Relaxed structures: W

The amount of Ag in W was varied, by putting it in place of one W atom (14-fold site) in cells of 32, 16 and 8 atoms. In each cell the atoms and the lattice relaxed.

Ag substituting for W (14-fold site) in W (Pm-3n), 3.12% Ag, relaxed in r2SCAN:
{"group": "I-4m2", "cell": {"a": 10.099, "c": 10.137}, "sites": [["Ag", "2d", 0, 0.5, 0.75], ["W", "2a", 0, 0, 0], ["W", "2b", 0, 0, 0.5], ["W", "2c", 0, 0.5, 0.25], ["W", "4e", 0, 0, 0.2491], ["W", "4f", 0, 0.5, 0.0063], ["W", "8i", 0, 0.2492, 0.3743], ["W", "8i", 0, 0.2511, 0.8752], ["W", "16j", 0.1248, 0.2494, 0.1251], ["W", "16j", 0.1259, 0.2501, 0.6241]]}

Ag substituting for W (14-fold site) in W (Pm-3n), 3.12% Ag, relaxed in PBEsol:
{"group": "I-4m2", "cell": {"a": 10.056, "c": 10.092}, "sites": [["Ag", "2d", 0, 0.5, 0.75], ["W", "2a", 0, 0, 0], ["W", "2b", 0, 0, 0.5], ["W", "2c", 0, 0.5, 0.25], ["W", "4e", 0, 0, 0.2492], ["W", "4f", 0, 0.5, 0.006], ["W", "8i", 0, 0.2492, 0.3743], ["W", "8i", 0, 0.2509, 0.8752], ["W", "16j", 0.1249, 0.2495, 0.1251], ["W", "16j", 0.1257, 0.25, 0.6242]]}

Ag substituting for W (14-fold site) in W (Pm-3n), 3.12% Ag, relaxed in HSE06:
{"group": "I-4m2", "cell": {"a": 10.08, "c": 10.118}, "sites": [["Ag", "2d", 0, 0.5, 0.75], ["W", "2a", 0, 0, 0], ["W", "2b", 0, 0, 0.5], ["W", "2c", 0, 0.5, 0.25], ["W", "4e", 0, 0, 0.2492], ["W", "4f", 0, 0.5, 0.0066], ["W", "8i", 0, 0.2492, 0.3742], ["W", "8i", 0, 0.2512, 0.8753], ["W", "16j", 0.1248, 0.2493, 0.1251], ["W", "16j", 0.126, 0.2503, 0.624]]}

Ag substituting for W (14-fold site) in W (Pm-3n), 6.25% Ag, relaxed in r2SCAN:
{"group": "I-42m", "cell": {"a": 7.136, "c": 10.162}, "sites": [["Ag", "2b", 0, 0, 0.5], ["W", "2a", 0, 0, 0], ["W", "4e", 0, 0, 0.244], ["W", "8i", 0.2481, 0.2481, 0.3753], ["W", "16j", 0.1242, 0.3757, 0.1263]]}

Ag substituting for W (14-fold site) in W (Pm-3n), 6.25% Ag, relaxed in PBEsol:
{"group": "I-42m", "cell": {"a": 7.106, "c": 10.112}, "sites": [["Ag", "2b", 0, 0, 0.5], ["W", "2a", 0, 0, 0], ["W", "4e", 0, 0, 0.2444], ["W", "8i", 0.248, 0.248, 0.3754], ["W", "16j", 0.1238, 0.3752, 0.1263]]}

Ag substituting for W (14-fold site) in W (Pm-3n), 6.25% Ag, relaxed in HSE06:
{"group": "I-42m", "cell": {"a": 7.122, "c": 10.146}, "sites": [["Ag", "2b", 0, 0, 0.5], ["W", "2a", 0, 0, 0], ["W", "4e", 0, 0, 0.2434], ["W", "8i", 0.2481, 0.2481, 0.3752], ["W", "16j", 0.1238, 0.3756, 0.6264]]}

Ag substituting for W (14-fold site) in W (Pm-3n), 12.5% Ag, relaxed in r2SCAN:
{"group": "P-4m2", "cell": {"a": 5.001, "c": 5.189}, "sites": [["Ag", "1a", 0, 0, 0], ["W", "1d", 0, 0, 0.5], ["W", "2g", 0, 0.5, 0.2452], ["W", "4k", 0.25, 0.5, 0.7427]]}

Ag substituting for W (14-fold site) in W (Pm-3n), 12.5% Ag, relaxed in PBEsol:
{"group": "P-4m2", "cell": {"a": 4.983, "c": 5.154}, "sites": [["Ag", "1a", 0, 0, 0], ["W", "1d", 0, 0, 0.5], ["W", "2g", 0, 0.5, 0.2444], ["W", "4k", 0.2502, 0.5, 0.7429]]}

Ag substituting for W (14-fold site) in W (Pm-3n), 12.5% Ag, relaxed in HSE06:
{"group": "P-4m2", "cell": {"a": 4.99, "c": 5.187}, "sites": [["Ag", "1a", 0, 0, 0], ["W", "1d", 0, 0, 0.5], ["W", "2g", 0, 0.5, 0.2454], ["W", "4k", 0.2498, 0.5, 0.7422]]}
